Orthorhombic Ba2GdTl10In from first principles

The starting structure is that of Ba3Hg10In (Immm), with the Ba on one of its sites replaced by Gd, and Hg replaced by Tl.

VASP relaxed the atoms and the lattice in PBE+U, with PBE PAW potentials (In_d, Ba_sv_GW, Gd, Tl_d), a 520 eV cutoff, Gaussian smearing of 0.1 eV, U = 6 eV on Gd f and 3×3×3 k-points along the computed cell's own vectors. The spins are collinear and spin–orbit coupling is left out, so no moment has an orbital part. An atom's moment is the part within a sphere round it, so the atoms' moments needn't add up to the cell's. In a test, a search of spin orders like the one below ended with antiparallel spins for three in four known antiferromagnets, and with parallel ones for seven in eight ferromagnets.

Computing times, on virtual CPUs of a shared Intel Xeon server
Method | k-points | Work | Runs | Total CPU time
PBE+U (VASP) | 3×3×3 | 1 cell of 28 atoms, relaxed | 13 | 64 h
A total includes any relaxation, mostly from another method's geometry, and further runs for band edges, spin states, other properties or references, whose cells and meshes can differ.

The atoms moved far, or the cell changed much in shape, as it relaxed. So its bonds may not be those of the starting structure. The PBE+U formation energy is against the pure elements, each relaxed by the same method, and has no fitted corrections. In a test on known compounds, such values lay typically 0.05 eV per atom from measured enthalpies, and over 0.18 in one case of ten. It doesn't show whether the crystal is stable against other compounds.

The crystal is orthorhombic (Immm). Its 28-atom cell in POSCAR format:
Ba2GdTl10In
1.0
9.8628 0 0
-2.4657 6.3446 7.2459
2.4657 -6.3446 7.2459
In Ba Gd Tl
2 4 2 20
Direct
0.25 0.5 0.5
0.75 0.5 0.5
0 0.7095 0.7095
0 0.2905 0.2905
0.5 0.7095 0.7095
0.5 0.2905 0.2905
0 0 0
0.5 0 0
0.142 0.126 0.5579
0.358 0.874 0.4421
0.142 0.4421 0.874
0.358 0.5579 0.126
0.1866 0.9935 0.2471
0.3134 0.0065 0.7529
0.1866 0.7529 0.0065
0.3134 0.2471 0.9935
0.0805 0.661 0.339
0.4195 0.339 0.661
0.642 0.126 0.5579
0.858 0.874 0.4421
0.642 0.4421 0.874
0.858 0.5579 0.126
0.6866 0.9935 0.2471
0.8134 0.0065 0.7529
0.6866 0.7529 0.0065
0.8134 0.2471 0.9935
0.5805 0.661 0.339
0.9195 0.339 0.661

Spin moments in μB, in the same order of atoms:
PBE+U: 0.00 0.00 0.00 0.00 0.00 0.00 7.02 −7.02 0.00 0.00 0.00 0.00 0.00 0.00 0.00 0.00 0.00 0.00 0.00 0.00 0.00 0.00 0.00 0.00 0.00 0.00 0.00 0.00

Net spin moment of the 28-atom cell: PBE+U gives 0.00 μB
Formation energy: PBE+U gives −0.203 eV/atom
Volume: PBE+U gives 32.39 Å³ per atom

In PBE+U the state given has antiparallel spins that cancel, and no gap or one of under 0.1 eV. Its spins started with sizes of 7 μB on Gd. The cell was doubled to hold this order. The crystal was first relaxed from a start with parallel spins, and two other patterns of signs were then tried at that geometry. The lower lay 7 meV per atom of Gd below the first state, so it was relaxed in its turn and is the one given. The first had parallel spins, with a net moment of 14.66 μB for this cell. So small a difference leaves the true order open. The relaxation kept the symmetry of the atoms and their starting spins. Any distortions of under 0.02 Å were then averaged out.